Relaxed structures: CrAlF6

In CrAlF6, every Al atom was replaced by Ga or In. Each began in the structure of CrAlF6, and the atoms and the lattice relaxed within its symmetry.

CrAlF6 (R-3), spin-polarized, relaxed in WC (GPAW):
{"group": "R-3", "cell": {"a": 4.965, "c": 12.895}, "sites": [["Al", "3a", 0, 0, 0], ["Cr", "3b", 0, 0, 0.5], ["F", "18f", 0.0085, 0.6073, 0.748]]}

CrInF6 (R-3), spin-polarized, relaxed in WC (GPAW):
{"group": "R-3", "cell": {"a": 5.152, "c": 13.845}, "sites": [["Cr", "3b", 0, 0, 0.5], ["F", "18f", 0.0178, 0.6368, 0.2465], ["In", "3a", 0, 0, 0]]}

CrGaF6 (R-3), held on the lattice of CrAlF6, spin-polarized, relaxed in PBEsol (VASP) (doubtful):
{"group": "R-3", "cell": {"a": 4.939, "c": 12.861}, "sites": [["Cr", "3b", 0, 0, 0.5], ["F", "18f", 0.0005, 0.6313, 0.7498], ["Ga", "3a", 0, 0, 0]]}
